VMoO5 (P4/n)

The starting structure is Materials Project mp-22006.

Method
VASP relaxed the atoms and the lattice in PBE+U, with PBE PAW potentials (O, V_pv, Mo_pv), a 520 eV cutoff, Gaussian smearing of 0.05 eV, U = 3.25 eV on V d, U = 4.38 eV on Mo d and 5×4×2 k-points along the computed cell's own vectors. r2SCAN was run once at that geometry, with no U, from the same starting spins. The spins are collinear and spin–orbit coupling is left out, so no moment has an orbital part. An atom's moment is the part within a sphere round it, so the atoms' moments needn't add up to the cell's. In a test, such moments on V to Ni lay typically 0.2 to 0.4 μB from measured ordered moments. In a test, a search of spin orders like the one below ended with antiparallel spins for three in four known antiferromagnets, and with parallel ones for seven in eight ferromagnets.

Computing times, on virtual CPUs of a shared Intel Xeon server
Method | k-points | Work | Runs | Total CPU time
PBE+U (VASP) | 5×4×2 | 1 cell of 28 atoms, relaxed | 9 | 6.1 h
r2SCAN (VASP) | 5×4×2 | 1 cell of 28 atoms, fixed geometry | 1 | 2.2 h
A total includes any relaxation, mostly from another method's geometry, and further runs for band edges, spin states, other properties or references, whose cells and meshes can differ.

The PBE+U formation energy is against the pure elements, each relaxed by the same method but with no U on V or Mo. It includes the fitted corrections of Wang et al. (2021) that the Materials Project uses: −0.687 eV for each O, −1.700 eV for each V and −3.202 eV for each Mo. In a test on known compounds, such values lay typically 0.05 eV per atom from measured enthalpies, and over 0.18 in one case of ten. It doesn't show whether the crystal is stable against other compounds.

Results
Property | Method and value
Net spin moment of the 28-atom cell | PBE+U gives 0.00 μB, r2SCAN gives 0.00 μB
Formation energy | PBE+U gives −2.201 eV/atom
Volume | PBE+U gives 14.98 Å³ per atom

In PBE+U the state given has antiparallel spins that cancel, and a gap at the computed k-points. Its spins started with sizes of 3 μB on V. The cell was doubled to hold this order. The crystal was first relaxed from a start with parallel spins, and two other patterns of signs were then tried at that geometry. The lower lay 5 meV per atom of V below the first state, so it was relaxed in its turn and is the one given. The first had parallel spins, with a net moment of 4.00 μB for this cell. So small a difference leaves the true order open. The relaxation kept the symmetry of the atoms and their starting spins. Any distortions of under 0.02 Å were then averaged out.

Structure
The crystal is tetragonal (P4/n). Its 28-atom cell in POSCAR format:
VMoO5
1.0
0 0 4.6132
6.7427 0 0
0 13.4854 0
O V Mo
20 4 4
Direct
0.2776 0.7867 0.0064
0.2776 0.5128 0.3567
0.2776 0.4872 0.1433
0.2776 0.2133 0.4936
0.818 0.5 0
0.182 0 0.25
0.7224 0.2867 0.2564
0.7224 0.0128 0.1067
0.7224 0.9872 0.3933
0.7224 0.7133 0.2436
0.2776 0.7867 0.5064
0.2776 0.5128 0.8567
0.2776 0.4872 0.6433
0.2776 0.2133 0.9936
0.818 0.5 0.5
0.182 0 0.75
0.7224 0.2867 0.7564
0.7224 0.0128 0.6067
0.7224 0.9872 0.8933
0.7224 0.7133 0.7436
0.1722 0.5 0
0.8278 0 0.25
0.1722 0.5 0.5
0.8278 0 0.75
0.5 0 0
0.5 0.5 0.25
0.5 0 0.5
0.5 0.5 0.75

Spin moments in μB, in the same order of atoms:
PBE+U: −0.01 0.01 −0.01 0.01 −0.12 −0.12 −0.01 −0.01 −0.01 −0.01 0.01 −0.01 0.01 −0.01 0.12 0.12 0.01 0.01 0.01 0.01 1.04 1.04 −1.04 −1.04 0.04 0.04 −0.04 −0.04
r2SCAN: −0.01 0.02 0.00 0.01 −0.14 −0.14 −0.01 0.00 −0.02 −0.01 0.01 −0.02 0.00 −0.01 0.14 0.14 0.01 0.00 0.02 0.01 0.98 0.98 −0.98 −0.98 0.04 0.04 −0.04 −0.04

Experiment
The measured lattice constant a is 6.6078 Å (Crystallography Open Database entry 1535988, 1966), while PBE+U gives 6.743 Å. The measured lattice constant c is 4.2646 Å (Crystallography Open Database entry 1535988, 1966), while PBE+U gives 4.613 Å. The measured ordered moment of V is 0.41 μB at 2 K (Bombardi et al., 2005; it includes the orbital moment), while PBE+U gives 1.04 μB.